Relaxed structures from a DFT study of interstitial O in GeSe (Pnma)

They can include metastable forms and reference structures, such as a clean host or a free molecule. Learned potentials proposed many of the starting structures, and made any amorphous part.

A periodic cell (Ge24OSe24, charge -1, net moment 1 μB), relaxed in HSE06:
49
Lattice="0 -3.7969 -9.0978 0 -11.3908 0 -10.9665 0 -4.5489" pbc="T T T"
Ge -9.679 -14.254 -13.035
Ge -9.765 -10.432 -13.044
Ge -8.935 -6.612 -12.574
Se -9.282 -12.323 -11.411
Se -9.149 -4.566 -11.27
Se -9.484 -8.666 -11.193
Ge -6.784 -12.277 -10.803
Ge -6.911 -8.516 -10.794
Ge -6.251 -4.646 -10.46
Ge -1.439 -8.68 -9.618
Se -3.814 -12.413 -9.092
Se -7.144 -10.397 -9.116
Se -3.934 -8.604 -9.089
Se -7.127 -6.663 -9.068
Se -3.918 -4.781 -9.07
Se -7.074 -2.692 -8.998
Ge -9.684 -10.371 -8.694
Ge -9.646 -6.567 -8.672
Ge -9.6 -2.839 -8.681
Ge -4.215 -10.525 -7.44
Ge -4.331 -6.662 -7.42
Ge -4.21 -2.907 -7.392
Se -9.443 -12.281 -6.963
Se -9.437 -8.485 -6.983
Se -9.317 -4.713 -6.994
Se -1.85 -6.647 -6.797
Se -1.727 -2.885 -6.787
Se -1.764 -10.457 -6.732
Ge -6.914 -12.124 -6.471
Ge -6.859 -4.754 -6.463
Ge -6.976 -8.43 -6.317
Ge -1.352 -12.38 -5.107
Ge -1.512 -8.538 -5.051
Ge -1.406 -4.787 -5.118
Se -6.927 -2.732 -4.931
Se -7.254 -10.359 -4.66
Se -7.31 -6.523 -4.646
O -10.303 -2.84 -4.601
Se -3.776 -12.391 -4.463
Se -3.977 -8.589 -4.546
Se -3.868 -4.747 -4.494
Ge -4.238 -6.684 -2.867
Ge -4.05 -10.473 -2.806
Ge -4.065 -2.867 -2.769
Se -1.652 -10.444 -2.319
Se -1.784 -6.699 -2.263
Se -1.601 -3.015 -2.212
Ge -1.354 -8.64 -0.663
Ge -0.473 -1.458 -0.452

A periodic cell (Ge24OSe24, charge -2), relaxed in HSE06:
49
Lattice="0 -3.7969 -9.0978 0 -11.3908 0 -10.9665 0 -4.5489" pbc="T T T"
Se -9.319 -12.241 -11.464
Se -9.259 -8.445 -11.501
Se -9.291 -4.678 -11.486
Ge -6.88 -12.247 -10.774
Ge -6.83 -8.482 -10.75
Ge -6.861 -4.587 -10.736
Ge -1.31 -12.295 -9.584
Ge -1.301 -8.604 -9.594
Se -3.792 -12.32 -9.254
Se -3.724 -4.915 -9.32
Se -3.757 -8.6 -9.2
Se -7.308 -10.369 -9.113
Se -7.221 -6.546 -9.112
Se -7.315 -2.709 -9.061
Ge -9.83 -10.405 -8.499
Ge -9.692 -6.605 -8.516
Ge -9.879 -2.783 -8.493
Ge -4.137 -6.699 -7.609
Ge -4.395 -10.726 -7.373
Ge -4.411 -2.691 -7.435
Se -9.318 -4.7 -6.862
Se -9.741 -12.292 -6.841
Se -9.307 -8.496 -6.849
Se -1.728 -6.687 -6.812
Se -1.912 -10.538 -6.673
Se -1.918 -2.786 -6.701
O -4.964 -12.486 -6.58
Ge -6.929 -12.223 -6.451
Ge -6.786 -8.476 -6.274
Ge -6.801 -4.668 -6.339
Ge -1.472 -8.575 -5.107
Ge -1.472 -4.743 -5.123
Ge -1.397 -12.365 -5
Se -7.103 -2.732 -4.711
Se -7.101 -10.358 -4.585
Se -7.107 -6.562 -4.617
Se -3.867 -8.586 -4.394
Se -3.835 -4.765 -4.395
Se -3.702 -12.381 -4.059
Ge -9.56 -10.362 -4.055
Ge -9.572 -6.557 -4.074
Ge -9.542 -2.762 -4.116
Ge -4.072 -6.66 -2.743
Ge -4.079 -10.442 -2.58
Ge -3.987 -2.904 -2.404
Se -1.598 -10.374 -2.156
Se -1.563 -6.657 -2.244
Se -1.483 -2.963 -2.223
Ge -1.227 -0.997 -0.59

A periodic cell (Ge24OSe24), relaxed in DD-RSH-CAM:
49
Lattice="0 -3.7969 -9.0978 0 -11.3908 0 -10.9665 0 -4.5489" pbc="T T T"
Ge -9.692 -14.24 -13.086
Ge -9.124 -6.569 -12.692
Se -9.31 -12.303 -11.448
Se -9.197 -8.543 -11.358
Se -9.081 -4.643 -11.342
Ge -6.801 -12.286 -10.802
Ge -6.561 -8.519 -10.621
Ge -6.134 -4.65 -10.436
Ge -1.437 -8.655 -9.628
Se -3.806 -12.413 -9.074
Se -7.172 -10.431 -9.08
Se -3.949 -8.604 -9.041
Se -7.074 -6.634 -9.006
Se -3.875 -4.778 -9.026
Se -7.099 -2.711 -9.024
Ge -9.734 -10.362 -8.658
Ge -9.633 -6.597 -8.695
Ge -9.628 -2.862 -8.68
Ge -4.195 -10.541 -7.391
Ge -4.324 -6.66 -7.362
Ge -4.21 -2.895 -7.368
Se -9.45 -12.289 -6.991
Se -9.431 -8.484 -6.963
Se -9.347 -4.735 -6.996
Se -1.845 -6.652 -6.765
Se -1.729 -2.889 -6.765
Se -1.733 -10.455 -6.729
Ge -6.92 -12.166 -6.395
Ge -6.934 -8.469 -6.388
Ge -6.886 -4.764 -6.433
Ge -1.371 -12.38 -5.091
Ge -1.419 -4.786 -5.082
Ge -1.489 -8.549 -5.032
Se -7.056 -2.791 -4.758
Se -7.258 -10.357 -4.67
Se -7.247 -6.587 -4.697
O -10.453 -2.796 -4.696
Se -3.826 -12.389 -4.476
Se -3.975 -8.593 -4.543
Se -3.899 -4.751 -4.489
Ge -9.703 -6.617 -4.039
Ge -4.261 -6.698 -2.86
Ge -4.078 -10.467 -2.811
Ge -4.119 -2.865 -2.785
Se -1.664 -10.437 -2.337
Se -1.802 -6.689 -2.261
Se -1.665 -2.996 -2.235
Ge -1.353 -8.629 -0.658
Ge -0.612 -1.365 -0.541

A periodic cell (Ge24OSe24, charge -1, net moment 1 μB), relaxed in DD-RSH-CAM:
49
Lattice="0 -3.7969 -9.0978 0 -11.3908 0 -10.9665 0 -4.5489" pbc="T T T"
Ge -9.694 -14.26 -13.035
Ge -9.781 -10.433 -13.044
Ge -8.945 -6.615 -12.579
Se -9.283 -12.325 -11.408
Se -9.154 -4.58 -11.266
Se -9.482 -8.653 -11.195
Ge -6.774 -12.275 -10.806
Ge -6.895 -8.509 -10.795
Ge -6.239 -4.647 -10.464
Ge -1.428 -8.676 -9.618
Se -3.81 -12.415 -9.095
Se -7.144 -10.396 -9.114
Se -3.933 -8.604 -9.095
Se -7.126 -6.661 -9.061
Se -3.911 -4.78 -9.074
Se -7.072 -2.693 -8.996
Ge -9.693 -10.37 -8.695
Ge -9.657 -6.566 -8.669
Ge -9.609 -2.839 -8.682
Ge -4.226 -10.525 -7.443
Ge -4.34 -6.662 -7.42
Ge -4.218 -2.91 -7.391
Se -9.446 -12.282 -6.961
Se -9.442 -8.487 -6.977
Se -9.318 -4.71 -6.989
Se -1.847 -6.648 -6.8
Se -1.722 -2.884 -6.791
Se -1.765 -10.456 -6.735
Ge -6.904 -12.122 -6.478
Ge -6.85 -4.749 -6.466
Ge -6.97 -8.427 -6.316
Ge -1.34 -12.381 -5.107
Ge -1.396 -4.785 -5.116
Ge -1.504 -8.539 -5.049
Se -6.936 -2.728 -4.922
Se -7.258 -10.362 -4.659
Se -7.313 -6.52 -4.642
O -10.302 -2.833 -4.595
Se -3.774 -12.393 -4.466
Se -3.979 -8.591 -4.548
Se -3.869 -4.75 -4.498
Ge -4.25 -6.685 -2.865
Ge -4.056 -10.476 -2.807
Ge -4.074 -2.87 -2.769
Se -1.649 -10.453 -2.317
Se -1.784 -6.699 -2.263
Se -1.599 -3.011 -2.216
Ge -1.34 -8.643 -0.663
Ge -0.461 -1.459 -0.447

A periodic cell (Ge24OSe24, charge -2), relaxed in DD-RSH-CAM:
49
Lattice="0 -3.7969 -9.0978 0 -11.3908 0 -10.9665 0 -4.5489" pbc="T T T"
Se -9.323 -12.24 -11.459
Se -9.26 -8.445 -11.499
Se -9.295 -4.678 -11.483
Ge -6.873 -12.247 -10.777
Ge -6.821 -8.482 -10.75
Ge -6.854 -4.587 -10.735
Ge -1.299 -12.296 -9.582
Ge -1.292 -8.606 -9.591
Se -3.792 -12.322 -9.265
Se -3.722 -4.909 -9.321
Se -3.76 -8.605 -9.198
Se -7.307 -10.368 -9.11
Se -7.222 -6.547 -9.106
Se -7.313 -2.707 -9.054
Ge -9.839 -10.406 -8.498
Ge -9.703 -6.604 -8.519
Ge -9.891 -2.783 -8.491
Ge -4.145 -6.697 -7.606
Ge -4.401 -10.735 -7.376
Ge -4.419 -2.686 -7.436
Se -9.317 -4.7 -6.858
Se -9.735 -12.293 -6.83
Se -9.306 -8.495 -6.848
Se -1.724 -6.687 -6.817
Se -1.912 -10.537 -6.676
Se -1.92 -2.785 -6.704
O -4.969 -12.487 -6.589
Ge -6.92 -12.222 -6.455
Ge -6.774 -8.478 -6.275
Ge -6.787 -4.666 -6.343
Ge -1.463 -8.574 -5.104
Ge -1.464 -4.743 -5.122
Ge -1.39 -12.364 -4.998
Se -7.104 -2.729 -4.714
Se -7.103 -10.363 -4.584
Se -7.105 -6.561 -4.615
Se -3.869 -8.588 -4.395
Se -3.834 -4.761 -4.394
Se -3.706 -12.385 -4.065
Ge -9.57 -10.361 -4.055
Ge -9.58 -6.557 -4.076
Ge -9.55 -2.762 -4.118
Ge -4.081 -6.661 -2.74
Ge -4.087 -10.447 -2.579
Ge -3.997 -2.903 -2.398
Se -1.597 -10.374 -2.16
Se -1.561 -6.657 -2.247
Se -1.484 -2.964 -2.225
Ge -1.212 -0.995 -0.594

A periodic cell (Ge24OSe24, charge -1, net moment 1 μB), relaxed in HSE06:
49
Lattice="0 -3.7969 -9.0978 0 -11.3908 0 -10.9665 0 -4.5489" pbc="T T T"
Ge -9.766 -14.23 -13.033
Se -9.352 -8.492 -11.513
Se -9.359 -4.807 -11.48
Se -9.492 -12.306 -11.369
Ge -7.024 -12.269 -10.913
Ge -6.92 -8.464 -10.833
Ge -6.921 -4.684 -10.814
Ge -1.513 -12.316 -9.598
Se -4.076 -12.198 -9.334
Se -7.258 -10.385 -9.193
Se -7.312 -2.799 -9.176
Se -3.694 -8.551 -9.08
Se -7.24 -6.606 -9.143
Se -3.599 -4.917 -9.14
Ge -9.694 -10.398 -8.518
Ge -9.729 -2.935 -8.498
Ge -9.691 -6.577 -8.445
Ge -3.435 -2.816 -7.871
Ge -4.294 -10.433 -7.479
Ge -4.09 -6.715 -7.387
Se -9.39 -12.313 -6.875
Se -1.831 -10.554 -6.751
Se -9.33 -8.511 -6.811
Se -9.208 -4.728 -6.843
O -4.838 -2.872 -6.813
Se -1.67 -6.709 -6.655
Se -1.431 -2.988 -6.427
Ge -5.931 -4.269 -6.327
Ge -6.898 -12.159 -6.244
Ge -6.88 -8.419 -6.123
Ge -1.448 -8.66 -5.045
Ge -1.35 -12.301 -4.929
Ge -1.353 -4.93 -4.831
Se -7.029 -2.678 -4.598
Se -7.3 -10.37 -4.513
Se -7.194 -6.618 -4.471
Se -3.822 -12.381 -4.445
Se -3.909 -8.613 -4.417
Se -3.9 -4.822 -4.444
Ge -9.512 -2.873 -4.158
Ge -9.607 -6.641 -4.056
Ge -4.193 -10.554 -2.763
Ge -4.191 -2.901 -2.782
Ge -4.175 -6.734 -2.703
Se -1.657 -2.942 -2.35
Se -1.622 -6.688 -2.264
Se -1.693 -10.429 -2.204
Ge -1.093 -1.036 -0.721
Ge -1.163 -4.78 -0.633

A periodic cell (Ge24OSe24, charge -1, net moment 1 μB), relaxed in DD-RSH-CAM:
49
Lattice="0 -3.7969 -9.0978 0 -11.3908 0 -10.9665 0 -4.5489" pbc="T T T"
Ge -9.784 -14.229 -13.026
Se -9.359 -8.488 -11.504
Se -9.362 -4.808 -11.475
Se -9.498 -12.301 -11.358
Ge -7.017 -12.266 -10.907
Ge -6.912 -8.459 -10.828
Ge -6.914 -4.681 -10.811
Ge -1.501 -12.323 -9.595
Se -4.081 -12.211 -9.335
Se -7.259 -10.381 -9.186
Se -7.312 -2.798 -9.165
Se -3.696 -8.552 -9.088
Se -7.246 -6.601 -9.134
Se -3.578 -4.911 -9.149
Ge -9.709 -10.396 -8.519
Ge -9.742 -2.934 -8.497
Ge -9.71 -6.579 -8.438
Ge -3.433 -2.817 -7.874
Ge -4.311 -10.432 -7.483
Ge -4.107 -6.709 -7.397
Se -9.392 -12.312 -6.871
Se -1.836 -10.558 -6.758
Se -9.333 -8.512 -6.805
Se -9.222 -4.727 -6.833
O -4.825 -2.882 -6.824
Se -1.674 -6.708 -6.658
Se -1.431 -2.997 -6.432
Ge -5.905 -4.264 -6.334
Ge -6.884 -12.155 -6.235
Ge -6.872 -8.411 -6.12
Ge -1.444 -8.661 -5.05
Ge -1.34 -12.306 -4.935
Ge -1.336 -4.938 -4.822
Se -7.025 -2.678 -4.595
Se -3.821 -12.386 -4.451
Se -7.305 -10.365 -4.508
Se -7.2 -6.607 -4.467
Se -3.916 -8.615 -4.425
Se -3.901 -4.823 -4.445
Ge -9.52 -2.873 -4.158
Ge -9.622 -6.638 -4.05
Ge -4.2 -10.559 -2.764
Ge -4.201 -2.903 -2.778
Ge -4.188 -6.737 -2.704
Se -1.653 -2.944 -2.359
Se -1.622 -6.693 -2.271
Se -1.685 -10.427 -2.214
Ge -1.053 -1.031 -0.735
Ge -1.144 -4.782 -0.639
